La2Hg (I4/mmm)

This crystal was built from Ba2Hg (I4/mmm) by replacing Ba by La.

Method
Quantum ESPRESSO relaxed the cell in PBEsol, with GBRV 1.5 ultrasoft PBEsol pseudopotentials, cutoffs of 45 Ry for the orbitals and 360 Ry for the density, and Gaussian smearing of 0.1 eV. That geometry also served for LAK (VASP).

Computing times, on virtual CPUs of a shared Intel Xeon server
Method | k-points | One run
PBEsol (Quantum ESPRESSO) | 9×9×9 | 3.9 min on 1 CPU
LAK (VASP) | 9×9×9 | not given
One run is the wall time to compute the 3-atom cell from scratch, at fixed geometry with those k-points, plus any analysis of its bands, orbitals and charges, which differs between methods.

PBEsol: This metal's shear constants change too much with the k-mesh or smearing to give. The Fermi velocity is from interpolated bands, which at times puts it 10 to 20% too low. The density of states is a broadened average over interpolated bands, and can be 20% or more from the value at the Fermi level itself.

Structure
The crystal is tetragonal, I4/mmm (No. 139), with a = 3.887 Å, c = 11.950 Å. Its sites are La 4e (0, 0, 0.3473); Hg 2a (0, 0, 0).

Properties
Formation energy (eV/atom): PBEsol gives −0.354
Volume per atom (Å³): PBEsol gives 30.10
Bulk modulus (GPa): PBEsol gives 38
Density of states at E_F (states/eV per atom): PBEsol gives 1.31, LAK gives 1.19
Highest phonon at Γ (cm⁻¹): PBEsol gives 101
Mean Fermi velocity (10⁵ m/s): PBEsol gives 2.9, LAK gives 3.1

It has no band gap in PBEsol, and the states at the Fermi level are mainly La d. With 12×12×12 k-points in place of 9×9×9, PBEsol gives a mean Fermi velocity of 3.3 × 10⁵ m/s. The machine-learned potential PET-OMAD-S has no result, as it relaxes the crystal to another structure.

Stability
At 0 K, PBEsol finds no imaginary vibration at the zone centre.